Monoclinic AgHgPS2O2 from first principles

This crystal was built from AgZnPO4 (I-4) by replacing 50% of the O by S in an ordered pattern, then replacing Zn by Hg.

Method
HSE06: hybrid DFT (VASP), gave the structure
G0W0@r2SCAN: many-body GW (VASP), at the HSE06 geometry
r2SCAN: meta-GGA DFT (VASP), relaxed for itself

Computing times, on virtual CPUs of a shared Intel Xeon server
Method | k-points | One run
HSE06 (VASP) | 3×3×3 | 5.8 min on 4 CPUs
r2SCAN (VASP) | 6×6×6 | 5.3 min on 4 CPUs
LAK (VASP) | 6×6×6 | 3.7 min on 8 CPUs
DD-RSH-CAM (VASP) | 4×4×4 | 6.7 min on 16 CPUs
G0W0@r2SCAN (VASP) | 4×4×4 | 49 min on 16 CPUs
evGW0@r2SCAN (VASP) | 4×4×4 | 85 min on 16 CPUs
G0W0+BSE (VASP) | 7×7×7 | 77 min on 16 CPUs
One run is the wall time to compute the 7-atom cell from scratch, at fixed geometry with those k-points, plus any analysis of its bands, orbitals and charges, which differs between methods. One run of DD-RSH-CAM (VASP) leaves out the run for its permittivity. Semilocal runs correct the energies, forces and stresses of HSE06 (VASP) for a coarse k-mesh, and a single run's time leaves them out. The time of a method with +BSE in its name includes its semilocal bands and screening, but not the run whose gap it borrows.

The G0W0@r2SCAN gap is rough, as its basis and k-mesh aren't fully converged. Spin-orbit coupling is left out of the properties listed below, though the crystal holds Hg. The formation energy's elemental references include orthorhombic P and the S8 molecule. The HSE06 k-mesh is coarse, which can put its gap about 0.05 eV off.

Structure
The crystal is monoclinic (C2). Its primitive cell in POSCAR format:
AgHgPS2O2
1.0
-3.1692 2.9378 4.417
3.1692 -2.9378 4.417
2.808 2.5551 -4.417
S O P Hg Ag
2 2 1 1 1
Direct
0.1286 0.6571 0.0471
0.61 0.0815 0.9529
0.3086 0.5067 0.5185
0.9882 0.7901 0.4815
0.234 0.734 0.5
0.4371 0.4371 0
0.0435 0.0435 0

Properties
Band gap (eV): HSE06 gives 2.61, G0W0@r2SCAN gives 2.93, r2SCAN gives 1.61
Formation energy (eV/atom): HSE06 gives −0.875, r2SCAN gives −0.901
Volume per atom (Å³): HSE06 gives 20.63, r2SCAN gives 19.59
Harmonic-mean electron mass (m_e): HSE06 gives 0.350, r2SCAN gives 0.348

In HSE06 the gap is indirect. The self-consistent evGW0@r2SCAN in the program VASP gives a band gap of 3.10 eV. Excitons were added by the Bethe-Salpeter equation (G0W0+BSE, in VASP), on r2SCAN bands moved rigidly to the gap of G0W0@r2SCAN. In tests, such excitons' binding energies lay 10 to 90% above those of published calculations. The ions are held still. In a polar crystal their screening weakens the real binding, at times severalfold if it is well under 1 eV. The equation's k-mesh and limited bands can put its refractive index 5% off, or 10% near the absorption edge. Too narrow a borrowed gap puts the excitons too low by as much, and an index too high. In G0W0+BSE, the lowest direct exciton's binding energy is 0.37 eV, the lowest bright exciton's energy is 3.11 eV and the mean refractive index at 589 nm is 2.31. The binding energy counts from the smallest direct gap, and that exciton is bright.

Stability
At 0 K, PBEsol in the program VASP finds no imaginary vibration at the zone centre, though the machine-learned potential MACE-MPA-0 finds a vibration that is very soft or unstable.